Relaxed structures: PbSn4Se5

In PbSn4Se5, every Se atom was replaced by S or Te. Each began in the structure of PbSn4Se5, and the atoms and the lattice relaxed within its symmetry.

PbSn4S5 (I4/mmm), unstable to distortion according to a learned potential, relaxed in r2SCAN (VASP):
{"group": "I4/mmm", "cell": {"a": 4.133, "c": 29.337}, "sites": [["Pb", "2a", 0, 0, 0], ["S", "2b", 0, 0, 0.5], ["S", "4e", 0, 0, 0.1035], ["S", "4e", 0, 0, 0.3033], ["Sn", "4e", 0, 0, 0.1983], ["Sn", "4e", 0, 0, 0.3981]]}

PbSn4S5 (I4/mmm), held on the lattice of PbSn4Se5, relaxed in r2SCAN (VASP):
{"group": "I4/mmm", "cell": {"a": 4.278, "c": 30.263}, "sites": [["Pb", "2a", 0, 0, 0], ["S", "2b", 0, 0, 0.5], ["S", "4e", 0, 0, 0.1038], ["S", "4e", 0, 0, 0.3092], ["Sn", "4e", 0, 0, 0.1922], ["Sn", "4e", 0, 0, 0.3977]]}
